Relaxed structures: Sn2ZrS4Te2

Hydrostatic pressure was applied to Sn2ZrS4Te2. The atoms and the lattice relaxed at each pressure.

Sn2ZrS4Te2 (P-3m1), relaxed in rev-vdW-DF2 (Quantum ESPRESSO):
{"group": "P-3m1", "cell": {"a": 3.783, "c": 18.734}, "sites": [["S", "2d", "1/3", "2/3", 0.0752], ["S", "2d", "1/3", "2/3", 0.4269], ["Sn", "2c", 0, 0, 0.3488], ["Te", "2d", "1/3", "2/3", 0.7558], ["Zr", "1a", 0, 0, 0]]}

Sn2ZrS4Te2 (P-3m1), relaxed in LDA (GPAW):
{"group": "P-3m1", "cell": {"a": 3.703, "c": 18.107}, "sites": [["S", "2d", "1/3", "2/3", 0.0777], ["S", "2d", "1/3", "2/3", 0.4295], ["Sn", "2c", 0, 0, 0.3495], ["Te", "2d", "1/3", "2/3", 0.7575], ["Zr", "1a", 0, 0, 0]]}

Sn2ZrS4Te2 (P-3m1), at 2 GPa, relaxed in r2SCAN+rVV10 (VASP):
{"group": "P-3m1", "cell": {"a": 3.756, "c": 18.093}, "sites": [["S", "2d", "1/3", "2/3", 0.0777], ["S", "2d", "1/3", "2/3", 0.4273], ["Sn", "2c", 0, 0, 0.3481], ["Te", "2d", "1/3", "2/3", 0.7565], ["Zr", "1a", 0, 0, 0]]}

Sn2ZrS4Te2 (P-3m1), at 2 GPa, relaxed in rev-vdW-DF2 (Quantum ESPRESSO):
{"group": "P-3m1", "cell": {"a": 3.739, "c": 18.065}, "sites": [["S", "2d", "1/3", "2/3", 0.0788], ["S", "2d", "1/3", "2/3", 0.431], ["Sn", "2c", 0, 0, 0.3496], ["Te", "2d", "1/3", "2/3", 0.7591], ["Zr", "1a", 0, 0, 0]]}

Sn2ZrS4Te2 (P-3m1), at 2 GPa, relaxed in LDA (GPAW):
{"group": "P-3m1", "cell": {"a": 3.663, "c": 17.603}, "sites": [["S", "2d", "1/3", "2/3", 0.0808], ["S", "2d", "1/3", "2/3", 0.4328], ["Sn", "2c", 0, 0, 0.35], ["Te", "2d", "1/3", "2/3", 0.7605], ["Zr", "1a", 0, 0, 0]]}

Sn2ZrS4Te2 (P-3m1), at 4 GPa, relaxed in r2SCAN+rVV10 (VASP):
{"group": "P-3m1", "cell": {"a": 3.72, "c": 17.708}, "sites": [["S", "2d", "1/3", "2/3", 0.08], ["S", "2d", "1/3", "2/3", 0.4296], ["Sn", "2c", 0, 0, 0.3486], ["Te", "2d", "1/3", "2/3", 0.7586], ["Zr", "1a", 0, 0, 0]]}

Sn2ZrS4Te2 (P-3m1), at 4 GPa, relaxed in rev-vdW-DF2 (Quantum ESPRESSO):
{"group": "P-3m1", "cell": {"a": 3.702, "c": 17.694}, "sites": [["S", "2d", "1/3", "2/3", 0.0811], ["S", "2d", "1/3", "2/3", 0.4331], ["Sn", "2c", 0, 0, 0.3499], ["Te", "2d", "1/3", "2/3", 0.7612], ["Zr", "1a", 0, 0, 0]]}

Sn2ZrS4Te2 (P-3m1), at 4 GPa, relaxed in LDA (GPAW):
{"group": "P-3m1", "cell": {"a": 3.628, "c": 17.315}, "sites": [["S", "2d", "1/3", "2/3", 0.0828], ["S", "2d", "1/3", "2/3", 0.4349], ["Sn", "2c", 0, 0, 0.3503], ["Te", "2d", "1/3", "2/3", 0.7625], ["Zr", "1a", 0, 0, 0]]}

Sn2ZrS4Te2 (P-3m1), at 6 GPa, relaxed in r2SCAN+rVV10 (VASP):
{"group": "P-3m1", "cell": {"a": 3.685, "c": 17.459}, "sites": [["S", "2d", "1/3", "2/3", 0.0817], ["S", "2d", "1/3", "2/3", 0.4314], ["Sn", "2c", 0, 0, 0.349], ["Te", "2d", "1/3", "2/3", 0.7603], ["Zr", "1a", 0, 0, 0]]}

Sn2ZrS4Te2 (P-3m1), at 6 GPa, relaxed in rev-vdW-DF2 (Quantum ESPRESSO):
{"group": "P-3m1", "cell": {"a": 3.668, "c": 17.443}, "sites": [["S", "2d", "1/3", "2/3", 0.0828], ["S", "2d", "1/3", "2/3", 0.4348], ["Sn", "2c", 0, 0, 0.3501], ["Te", "2d", "1/3", "2/3", 0.7628], ["Zr", "1a", 0, 0, 0]]}

Sn2ZrS4Te2 (P-3m1), at 6 GPa, relaxed in LDA (GPAW):
{"group": "P-3m1", "cell": {"a": 3.59, "c": 17.15}, "sites": [["S", "2d", "1/3", "2/3", 0.0844], ["S", "2d", "1/3", "2/3", 0.4367], ["Sn", "2c", 0, 0, 0.3508], ["Te", "2d", "1/3", "2/3", 0.7645], ["Zr", "1a", 0, 0, 0]]}

Sn2ZrS4Te2 (P-3m1), at 8 GPa, relaxed in r2SCAN+rVV10 (VASP):
{"group": "P-3m1", "cell": {"a": 3.657, "c": 17.25}, "sites": [["S", "2d", "1/3", "2/3", 0.0831], ["S", "2d", "1/3", "2/3", 0.4328], ["Sn", "2c", 0, 0, 0.3492], ["Te", "2d", "1/3", "2/3", 0.7615], ["Zr", "1a", 0, 0, 0]]}

Sn2ZrS4Te2 (P-3m1), at 8 GPa, relaxed in rev-vdW-DF2 (Quantum ESPRESSO):
{"group": "P-3m1", "cell": {"a": 3.607, "c": 17.464}, "sites": [["S", "2d", "1/3", "2/3", 0.0841], ["S", "2d", "1/3", "2/3", 0.4375], ["Sn", "2c", 0, 0, 0.3518], ["Te", "2d", "1/3", "2/3", 0.7657], ["Zr", "1a", 0, 0, 0]]}

Sn2ZrS4Te2 (P-3m1), at 8 GPa, relaxed in LDA (GPAW):
{"group": "P-3m1", "cell": {"a": 3.547, "c": 17.081}, "sites": [["S", "2d", "1/3", "2/3", 0.0858], ["S", "2d", "1/3", "2/3", 0.4383], ["Sn", "2c", 0, 0, 0.3513], ["Te", "2d", "1/3", "2/3", 0.7667], ["Zr", "1a", 0, 0, 0]]}
